Relaxed structures: TaMn2

Biaxial strain was applied to TaMn2 in the (10-10) plane. Positive strain is tensile. The atoms and the rest of the lattice relaxed, so that the only stress is the imposed one.

TaMn2 (P63/mmc), -1% biaxial strain in the (10-10) plane, spin-polarized, relaxed in PBEsol (VASP):
{"group": "Cmcm", "cell": {"a": 4.699, "b": 8.312, "c": 7.716}, "sites": [["Mn", "4a", 0, 0, 0], ["Mn", "4c", 0, 0.1708, 0.25], ["Mn", "8g", 0.2417, 0.4135, 0.25], ["Ta", "8f", 0, 0.3338, 0.5624]]}

TaMn2 (P63/mmc), -2% biaxial strain in the (10-10) plane, spin-polarized, relaxed in PBEsol (VASP):
{"group": "Cmcm", "cell": {"a": 4.652, "b": 8.405, "c": 7.638}, "sites": [["Mn", "4a", 0, 0, 0], ["Mn", "4c", 0, 0.1692, 0.25], ["Mn", "8g", 0.241, 0.4128, 0.25], ["Ta", "8f", 0, 0.3343, 0.5621]]}

TaMn2 (P63/mmc), -3% biaxial strain in the (10-10) plane, spin-polarized, relaxed in PBEsol (VASP):
{"group": "Cmcm", "cell": {"a": 4.604, "b": 8.502, "c": 7.56}, "sites": [["Mn", "4a", 0, 0, 0], ["Mn", "4c", 0, 0.1675, 0.25], ["Mn", "8g", 0.2402, 0.4119, 0.25], ["Ta", "8f", 0, 0.3347, 0.5618]]}

TaMn2 (P63/mmc), -3% biaxial strain in the (10-10) plane, other dimensions held, spin-polarized, relaxed in PBEsol (VASP):
{"group": "Cmcm", "cell": {"a": 4.604, "b": 8.221, "c": 7.56}, "sites": [["Mn", "4a", 0, 0, 0], ["Mn", "4c", 0, 0.1701, 0.25], ["Mn", "8g", 0.242, 0.4133, 0.25], ["Ta", "8f", 0, 0.334, 0.5623]]}
